Computed properties of W2Mo2AsP3 (Fmm2)

W2Mo2AsP3 was built from WMoP2 (Pmm2; itself made from MoP by substitution) by replacing 25% of the P by As in an ordered pattern.

The DFT code relaxed the cell in PBEsol, with the DFT code's soft PAW datasets, plane waves to 420 eV, Gaussian smearing of 0.1 eV. A copy was also relaxed with the machine-learned potential PET-OMat-S.

Computing times, on virtual CPUs of a shared Intel Xeon (Granite Rapids) server
Method | k-points | One run
PBEsol | 9×9×9 | 3.5 min on 1 CPU
PET-OMat-S | n/a | under 1 s on 1 CPU
One run is the wall time to compute the 8-atom cell from scratch, at fixed geometry with those k-points, plus any analysis of its bands, orbitals and charges, which differs between methods.

The density of states is a broadened average over interpolated bands, and can be 20% or more from the value at the Fermi level itself. The formation energy's elemental references include orthorhombic P.

data_W2Mo2AsP3
_symmetry_space_group_name_H-M 'Fmm2'
_symmetry_Int_Tables_number 42
_cell_length_a 6.439
_cell_length_b 6.455
_cell_length_c 11.257
_cell_angle_alpha 90
_cell_angle_beta 90
_cell_angle_gamma 90
loop_
_atom_site_label
_atom_site_fract_x
_atom_site_fract_y
_atom_site_fract_z
As1 0 0 0.5861
P1 0 0 0.0831
P2 0 0.2522 0.3327
Mo1 0.2456 0 0.2544
W1 0.25 0.25 0.4949

At 0 K, PET-OMat-S finds no imaginary vibration in a supercell of 64 atoms. Its PBEsol energy of mixing from WMoP2 and WMoAs2 in the Pmm2 structure is +16 meV/atom.

Property | PBEsol | PET-OMat-S
Formation energy (eV/atom) | −0.492 | −0.410
Volume per atom (Å³) | 14.62 | 15.04
Bulk modulus (GPa) | n/a | 211
Density of states within 0.4 eV of E_F (states/eV per atom) | 0.40 | n/a

It has no band gap in PBEsol, and the states at the Fermi level are mainly W d and Mo d.